Relaxed structures: In2Ga2N3As

In In2Ga2N3As, one As atom in 4 was replaced by Ge or Sn. All runs used one cell of 32 atoms, in which the atoms and the lattice relaxed.

In2Ga2N3As (P3m1), relaxed in optPBE-vdW (VASP):
{"group": "P3m1", "cell": {"a": 3.608, "c": 11.933}, "sites": [["As", "1a", 0, 0, 0.5596], ["Ga", "1c", "2/3", "1/3", 0.0083], ["Ga", "1c", "2/3", "1/3", 0.463], ["In", "1a", 0, 0, 0.2379], ["In", "1a", 0, 0, 0.7858], ["N", "1a", 0, 0, 0.0529], ["N", "1c", "2/3", "1/3", 0.2993], ["N", "1c", "2/3", "1/3", 0.8433]]}

In2Ga2N3As (P3m1), relaxed in HSE06 (our DFT code):
{"group": "P3m1", "cell": {"a": 3.558, "c": 11.686}, "sites": [["As", "1a", 0, 0, 0.4405], ["Ga", "1c", "2/3", "1/3", 0.5364], ["Ga", "1c", "2/3", "1/3", 0.9917], ["In", "1a", 0, 0, 0.2144], ["In", "1a", 0, 0, 0.7612], ["N", "1a", 0, 0, 0.947], ["N", "1c", "2/3", "1/3", 0.1572], ["N", "1c", "2/3", "1/3", 0.7016]]}

In2Ga2N3As (P3m1), relaxed in HSEsol (our DFT code):
{"group": "P3m1", "cell": {"a": 3.526, "c": 11.604}, "sites": [["As", "1a", 0, 0, 0.56], ["Ga", "1c", "2/3", "1/3", 0.0084], ["Ga", "1c", "2/3", "1/3", 0.4636], ["In", "1a", 0, 0, 0.2386], ["In", "1a", 0, 0, 0.7855], ["N", "1a", 0, 0, 0.0527], ["N", "1c", "2/3", "1/3", 0.2984], ["N", "1c", "2/3", "1/3", 0.8428]]}

Ge substituting for As in In2Ga2N3As (P3m1), 1 in 4, relaxed in r2SCAN (our DFT code):
{"group": "P3m1", "cell": {"a": 7.08, "c": 11.822}, "sites": [["As", "3d", 0.1678, 0.3355, 0.5598], ["Ga", "1a", 0, 0, 0.0075], ["Ga", "1a", 0, 0, 0.4646], ["Ga", "3d", 0, 0.5, 0.0083], ["Ga", "3d", 0.5023, 0.0046, 0.4602], ["Ge", "1c", "2/3", "1/3", 0.5652], ["In", "1c", "2/3", "1/3", 0.2371], ["In", "1c", "2/3", "1/3", 0.7846], ["In", "3d", 0.166, 0.3321, 0.2372], ["In", "3d", 0.1671, 0.3342, 0.786], ["N", "1a", 0, 0, 0.3013], ["N", "1a", 0, 0, 0.8435], ["N", "1c", "2/3", "1/3", 0.053], ["N", "3d", 0.0007, 0.5003, 0.8452], ["N", "3d", 0.001, 0.5005, 0.298], ["N", "3d", 0.1662, 0.3323, 0.0531]]}

Ge substituting for As in In2Ga2N3As (P3m1), 1 in 4, relaxed in PBEsol (our DFT code):
{"group": "P3m1", "cell": {"a": 7.045, "c": 11.858}, "sites": [["As", "3d", 0.168, 0.336, 0.5609], ["Ga", "1a", 0, 0, 0.0079], ["Ga", "1a", 0, 0, 0.4637], ["Ga", "3d", 0.0003, 0.5002, 0.0087], ["Ga", "3d", 0.5026, 0.0053, 0.4588], ["Ge", "1c", "2/3", "1/3", 0.5672], ["In", "1c", "2/3", "1/3", 0.2358], ["In", "1c", "2/3", "1/3", 0.7858], ["In", "3d", 0.1659, 0.3319, 0.2363], ["In", "3d", 0.1671, 0.3341, 0.7861], ["N", "1a", 0, 0, 0.3012], ["N", "1a", 0, 0, 0.8438], ["N", "1c", "2/3", "1/3", 0.0528], ["N", "3d", 0.0008, 0.5004, 0.8456], ["N", "3d", 0.0009, 0.5004, 0.2976], ["N", "3d", 0.1662, 0.3324, 0.0531]]}

Ge substituting for As in In2Ga2N3As (P3m1), 1 in 4, relaxed in optPBE-vdW (VASP):
{"group": "P3m1", "cell": {"a": 7.172, "c": 12.05}, "sites": [["As", "3d", 0.1679, 0.3357, 0.5603], ["Ga", "1a", 0, 0, 0.0078], ["Ga", "1a", 0, 0, 0.4638], ["Ga", "3d", 0, 0.5, 0.0084], ["Ga", "3d", 0.5026, 0.0051, 0.4591], ["Ge", "1c", "2/3", "1/3", 0.5659], ["In", "1c", "2/3", "1/3", 0.236], ["In", "1c", "2/3", "1/3", 0.7848], ["In", "3d", 0.166, 0.332, 0.2365], ["In", "3d", 0.1671, 0.3341, 0.7865], ["N", "1a", 0, 0, 0.3012], ["N", "1a", 0, 0, 0.844], ["N", "1c", "2/3", "1/3", 0.0533], ["N", "3d", 0.0004, 0.5002, 0.8455], ["N", "3d", 0.0009, 0.5004, 0.2979], ["N", "3d", 0.1662, 0.3324, 0.0535]]}

Ge substituting for As in In2Ga2N3As (P3m1), 1 in 4, relaxed in HSE06 (our DFT code):
{"group": "P3m1", "cell": {"a": 7.069, "c": 11.815}, "sites": [["As", "3d", 0.1678, 0.3357, 0.5602], ["Ga", "1a", 0, 0, 0.0076], ["Ga", "1a", 0, 0, 0.4642], ["Ga", "3d", 0.0003, 0.5002, 0.0085], ["Ga", "3d", 0.5024, 0.0048, 0.4594], ["Ge", "1c", "2/3", "1/3", 0.5666], ["In", "1c", "2/3", "1/3", 0.2368], ["In", "1c", "2/3", "1/3", 0.786], ["In", "3d", 0.166, 0.332, 0.2372], ["In", "3d", 0.1671, 0.3342, 0.7862], ["N", "1a", 0, 0, 0.3004], ["N", "1a", 0, 0, 0.8433], ["N", "1c", "2/3", "1/3", 0.0534], ["N", "3d", 0.0008, 0.5004, 0.2969], ["N", "3d", 0.0011, 0.5006, 0.8452], ["N", "3d", 0.1662, 0.3323, 0.0537]]}

Sn substituting for As in In2Ga2N3As (P3m1), 1 in 4, relaxed in r2SCAN (our DFT code):
{"group": "P3m1", "cell": {"a": 7.091, "c": 11.984}, "sites": [["As", "3d", 0.1673, 0.3346, 0.5587], ["Ga", "1a", 0, 0, 0.0066], ["Ga", "1a", 0, 0, 0.4627], ["Ga", "3d", 0.0037, 0.5019, 0.0103], ["Ga", "3d", 0.0081, 0.504, 0.4535], ["In", "1c", "2/3", "1/3", 0.2351], ["In", "1c", "2/3", "1/3", 0.8014], ["In", "3d", 0.1649, 0.3298, 0.2346], ["In", "3d", 0.1674, 0.3348, 0.7872], ["N", "1a", 0, 0, 0.3012], ["N", "1a", 0, 0, 0.8435], ["N", "1c", "2/3", "1/3", 0.0522], ["N", "3d", 0.0026, 0.5013, 0.2945], ["N", "3d", 0.0054, 0.5027, 0.849], ["N", "3d", 0.1657, 0.3315, 0.0532], ["Sn", "1c", "2/3", "1/3", 0.574]]}

Sn substituting for As in In2Ga2N3As (P3m1), 1 in 4, relaxed in PBEsol (our DFT code):
{"group": "P3m1", "cell": {"a": 7.049, "c": 12.031}, "sites": [["As", "3d", 0.1671, 0.3342, 0.5602], ["Ga", "1a", 0, 0, 0.0071], ["Ga", "1a", 0, 0, 0.4613], ["Ga", "3d", 0.0035, 0.5017, 0.0107], ["Ga", "3d", 0.009, 0.5045, 0.4521], ["In", "1c", "2/3", "1/3", 0.2341], ["In", "1c", "2/3", "1/3", 0.8018], ["In", "3d", 0.1649, 0.3297, 0.2337], ["In", "3d", 0.1673, 0.3347, 0.7875], ["N", "1a", 0, 0, 0.3009], ["N", "1a", 0, 0, 0.8442], ["N", "1c", "2/3", "1/3", 0.0522], ["N", "3d", 0.0025, 0.5013, 0.2941], ["N", "3d", 0.0053, 0.5027, 0.8495], ["N", "3d", 0.1657, 0.3315, 0.0533], ["Sn", "1c", "2/3", "1/3", 0.5753]]}

Sn substituting for As in In2Ga2N3As (P3m1), 1 in 4, relaxed in optPBE-vdW (VASP):
{"group": "P3m1", "cell": {"a": 7.179, "c": 12.228}, "sites": [["As", "3d", 0.1671, 0.3343, 0.5591], ["Ga", "1a", 0, 0, 0.0071], ["Ga", "1a", 0, 0, 0.4614], ["Ga", "3d", 0.0034, 0.5017, 0.0104], ["Ga", "3d", 0.0082, 0.5041, 0.4523], ["In", "1c", "2/3", "1/3", 0.2342], ["In", "1c", "2/3", "1/3", 0.8011], ["In", "3d", 0.1649, 0.3298, 0.2339], ["In", "3d", 0.1673, 0.3347, 0.7879], ["N", "1a", 0, 0, 0.3008], ["N", "1a", 0, 0, 0.8444], ["N", "1c", "2/3", "1/3", 0.0528], ["N", "3d", 0.0025, 0.5013, 0.2944], ["N", "3d", 0.0048, 0.5024, 0.8495], ["N", "3d", 0.1658, 0.3317, 0.0538], ["Sn", "1c", "2/3", "1/3", 0.5745]]}

Sn substituting for As in In2Ga2N3As (P3m1), 1 in 4, relaxed in HSE06 (our DFT code):
{"group": "P3m1", "cell": {"a": 7.079, "c": 11.97}, "sites": [["As", "3d", 0.1673, 0.3347, 0.5592], ["Ga", "1a", 0, 0, 0.0067], ["Ga", "1a", 0, 0, 0.4623], ["Ga", "3d", 0.0038, 0.5019, 0.0104], ["Ga", "3d", 0.0074, 0.5037, 0.453], ["In", "1c", "2/3", "1/3", 0.2351], ["In", "1c", "2/3", "1/3", 0.802], ["In", "3d", 0.165, 0.33, 0.2347], ["In", "3d", 0.1674, 0.3348, 0.7874], ["N", "1a", 0, 0, 0.3003], ["N", "1a", 0, 0, 0.8434], ["N", "1c", "2/3", "1/3", 0.0527], ["N", "3d", 0.0024, 0.5012, 0.2936], ["N", "3d", 0.0055, 0.5027, 0.8488], ["N", "3d", 0.1658, 0.3315, 0.0538], ["Sn", "1c", "2/3", "1/3", 0.575]]}

Sn substituting for As in In2Ga2N3As (P3m1), 1 in 4, relaxed in HSEsol (our DFT code):
{"group": "P3m1", "cell": {"a": 7.015, "c": 11.881}, "sites": [["As", "3d", 0.1675, 0.335, 0.5596], ["Ga", "1a", 0, 0, 0.0066], ["Ga", "1a", 0, 0, 0.4625], ["Ga", "3d", 0.0038, 0.5019, 0.0104], ["Ga", "3d", 0.0069, 0.5034, 0.4531], ["In", "1c", "2/3", "1/3", 0.2349], ["In", "1c", "2/3", "1/3", 0.8021], ["In", "3d", 0.1649, 0.3299, 0.2346], ["In", "3d", 0.1674, 0.3348, 0.7869], ["N", "1a", 0, 0, 0.3006], ["N", "1a", 0, 0, 0.8432], ["N", "1c", "2/3", "1/3", 0.0524], ["N", "3d", 0.0023, 0.5012, 0.2936], ["N", "3d", 0.0057, 0.5028, 0.8488], ["N", "3d", 0.1657, 0.3314, 0.0536], ["Sn", "1c", "2/3", "1/3", 0.5755]]}
